Relaxed structures: Ga3AlAs4

Films of Ga3AlAs4 with (010) faces were cut to different thicknesses. Each has the bulk's composition, and bare surfaces. Indices refer to the conventional cell of the ordered crystal (Cm). On the hexagonal axes of the simpler crystal in which Al and Ga aren't told apart, (010) is of the type {11-20}. The in-plane lattice was held at the bulk's, and all atoms relaxed.

Ga3AlAs4 (Cm), relaxed in LDA (GPAW):
{"group": "Cm", "cell": {"a": 14.775, "b": 3.975, "c": 6.871, "beta": 117.69}, "sites": [["Al", "2a", 0.4998, 0, 0.1672], ["As", "2a", 0.1869, 0.5, 0.3542], ["As", "2a", 0.1873, 0, 0.8538], ["As", "2a", 0.4372, 0.5, 0.2697], ["As", "2a", 0.4377, 0, 0.7712], ["Ga", "2a", 0.0002, 0, 0.6663], ["Ga", "2a", 0.2501, 0.5, 0.0839], ["Ga", "2a", 0.2509, 0, 0.5837]]}

The (010) surface of Ga3AlAs4 (Cm), 4.0 Å film, relaxed in LDA (GPAW):
16
Lattice="13.0831 -0.0004 0 -0.0019 6.8705 0 0 0 14.982" pbc="T T F"
As 5.613 1.055 6.252
As 12.129 1.065 6.275
As 2.316 5.807 6.264
As 8.878 5.798 6.285
Ga 3.404 0.876 7.17
Ga 9.927 0.883 7.204
Al 0.118 6.006 7.212
Ga 6.667 5.992 7.198
Ga 0.126 2.557 7.784
Al 6.661 2.57 7.77
Ga 3.385 4.318 7.778
Ga 9.945 4.311 7.812
As 2.338 2.363 8.697
As 8.859 2.371 8.718
As 5.586 4.5 8.707
As 12.154 4.49 8.73

The (010) surface of Ga3AlAs4 (Cm), 5.9 Å film, relaxed in LDA (GPAW):
24
Lattice="13.0831 -0.0004 0 -0.0019 6.8705 0 0 0 16.9639" pbc="T T F"
As 5.699 1.283 6.281
As 12.232 1.305 6.278
As 2.426 5.58 6.275
As 8.965 5.567 6.28
Ga 3.427 0.802 6.886
Ga 9.969 0.794 6.883
Al 0.154 6.083 6.889
Ga 6.693 6.062 6.888
Al 6.389 2.173 8.482
Ga 12.937 2.177 8.482
As 2.343 2.326 8.482
As 8.884 2.311 8.482
As 5.609 4.542 8.482
As 12.163 4.562 8.482
Ga 3.121 4.707 8.482
Ga 9.668 4.687 8.482
Ga 3.427 0.802 10.078
Ga 9.969 0.794 10.081
Al 0.154 6.083 10.075
Ga 6.693 6.062 10.076
As 5.699 1.283 10.683
As 12.232 1.305 10.686
As 2.426 5.58 10.689
As 8.965 5.567 10.683

The (010) surface of Ga3AlAs4 (Cm), 7.9 Å film, relaxed in LDA (GPAW):
32
Lattice="13.0831 -0.0004 0 -0.0019 6.8705 0 0 0 18.9459" pbc="T T F"
As 5.704 1.242 6.258
As 12.245 1.262 6.278
As 2.432 5.613 6.275
As 8.975 5.613 6.282
Ga 3.464 0.785 6.977
Ga 10.009 0.786 6.981
Al 0.199 6.102 7.007
Ga 6.73 6.08 6.981
Al 6.435 2.226 8.366
Ga 12.992 2.237 8.39
Ga 3.177 4.643 8.391
Ga 9.722 4.632 8.393
As 2.375 2.315 8.498
As 8.904 2.311 8.496
As 5.641 4.551 8.5
As 12.188 4.563 8.514
As 5.647 1.128 10.432
As 12.184 1.116 10.445
As 8.915 5.75 10.447
As 2.361 5.746 10.45
Ga 3.181 1.197 10.553
Ga 9.72 1.207 10.555
Ga 6.449 5.672 10.556
Al 12.975 5.661 10.58
Al 6.741 2.666 11.939
Ga 0.19 2.645 11.965
Ga 3.467 4.222 11.965
Ga 10.005 4.22 11.969
As 2.435 2.178 12.664
As 8.975 2.178 12.67
As 5.703 4.697 12.668
As 12.244 4.677 12.688

The (010) surface of Ga3AlAs4 (Cm), 9.9 Å film, relaxed in LDA (GPAW):
40
Lattice="13.0831 -0.0004 0 -0.0019 6.8705 0 0 0 20.9278" pbc="T T F"
As 5.726 1.258 6.285
As 12.264 1.274 6.288
As 2.458 5.605 6.285
As 8.993 5.6 6.293
Ga 3.483 0.783 6.966
Ga 10.029 0.776 6.966
Al 0.219 6.106 6.977
Ga 6.75 6.087 6.97
Al 6.454 2.226 8.404
Ga 13.005 2.233 8.413
Ga 3.193 4.649 8.414
Ga 9.734 4.631 8.414
As 2.383 2.328 8.466
As 8.917 2.315 8.464
As 5.651 4.543 8.468
As 12.196 4.552 8.457
As 12.206 1.146 10.464
Ga 3.206 1.16 10.464
As 5.667 1.155 10.464
Ga 9.747 1.159 10.464
As 2.379 5.722 10.464
Ga 6.471 5.71 10.464
As 8.933 5.715 10.464
Al 12.999 5.698 10.464
Al 6.454 2.226 12.523
Ga 13.005 2.233 12.515
As 2.383 2.328 12.461
As 8.917 2.315 12.464
As 5.651 4.543 12.46
Ga 3.193 4.649 12.514
Ga 9.734 4.631 12.514
As 12.196 4.552 12.471
Ga 3.483 0.783 13.961
Ga 10.029 0.776 13.961
Al 0.219 6.106 13.951
Ga 6.75 6.087 13.958
As 5.726 1.258 14.643
As 12.264 1.274 14.64
As 2.458 5.605 14.643
As 8.993 5.6 14.635
